Relaxed structures: Sc5GeTe4

Films of Sc5GeTe4 were cut with (100) or (110) faces. Each has the bulk's composition, and bare surfaces. Indices refer to the conventional cell of the ordered crystal (I4/m). The in-plane lattice was held at the bulk's, and all atoms relaxed.

The (100) surface of Sc5GeTe4 (I4/m), 9.1 Å film, relaxed in r2SCAN:
20
Lattice="5.7862 0 0 0 9.2481 0 0 0 21.7028" pbc="T T F"
Te 0 8.447 6.502
Sc 2.893 8.575 7.031
Te 2.893 2.025 7.506
Sc 0 2.01 7.824
Ge 0 4.569 8.494
Sc 2.893 4.58 8.697
Sc 0 7.072 9.196
Te 2.893 7.399 9.567
Te 0 0.81 10.33
Sc 2.893 0.98 10.532
Sc 0 3.645 11.171
Te 2.893 3.814 11.373
Te 0 6.473 12.136
Sc 2.893 6.8 12.506
Sc 0 0.044 13.006
Ge 2.893 0.055 13.209
Sc 2.893 2.614 13.879
Te 0 2.599 14.197
Sc 0 5.297 14.671
Te 2.893 5.426 15.201

The (100) surface of Sc5GeTe4 (I4/m), 9.1 Å film, relaxed in PBEsol:
20
Lattice="5.71 0 0 0 9.1046 0 0 0 21.7028" pbc="T T F"
Te 0 8.297 6.549
Sc 2.855 8.409 7.091
Te 2.855 1.985 7.566
Sc 0 1.937 7.867
Ge 0 4.498 8.506
Sc 2.855 4.534 8.704
Sc 0 6.994 9.225
Te 2.855 7.304 9.623
Te 0 0.758 10.348
Sc 2.855 0.999 10.523
Sc 0 3.553 11.18
Te 2.855 3.795 11.355
Te 0 6.353 12.08
Sc 2.855 6.663 12.478
Sc 0 0.018 12.998
Ge 2.855 0.054 13.197
Sc 2.855 2.615 13.836
Te 0 2.568 14.137
Sc 0 5.248 14.612
Te 2.855 5.36 15.154

The (110) surface of Sc5GeTe4 (I4/m), 12.9 Å film, relaxed in r2SCAN:
20
Lattice="5.7862 0 0 -2.8931 6.5394 0 0 0 24.5585" pbc="T T F"
Te 0 5.063 6.257
Sc 2.893 5.122 6.824
Te 2.893 2.448 7.556
Sc 0 2.592 7.983
Sc 0 6.442 8.93
Ge 0 0.045 8.957
Sc 2.893 4.143 10.094
Te 0 3.956 10.491
Sc 0 1.104 11.357
Te 2.893 1.377 11.587
Te 2.893 5.162 12.971
Sc 0 5.436 13.202
Te 0 2.584 14.068
Sc 2.893 2.397 14.464
Sc 0 0.097 15.628
Ge 0 6.495 15.602
Sc 0 3.948 16.576
Te 2.893 4.092 17.002
Sc 2.893 1.417 17.735
Te 0 1.476 18.302

The (110) surface of Sc5GeTe4 (I4/m), 12.9 Å film, relaxed in PBEsol:
20
Lattice="5.71 0 0 -2.855 6.4379 0 0 0 24.5585" pbc="T T F"
Te 0 5.02 6.337
Sc 2.855 5.033 6.882
Te 2.855 2.383 7.599
Sc 0 2.595 8.042
Ge 0 0.056 9.001
Sc 0 6.337 9.01
Sc 2.855 4.053 10.112
Te 0 3.884 10.549
Sc 0 1.064 11.409
Te 2.855 1.392 11.596
Te 2.855 5.046 12.962
Sc 0 5.374 13.149
Te 0 2.554 14.01
Sc 2.855 2.385 14.447
Sc 0 0.1 15.549
Ge 0 6.382 15.557
Sc 0 3.843 16.516
Te 2.855 4.055 16.96
Sc 2.855 1.405 17.676
Te 0 1.418 18.222
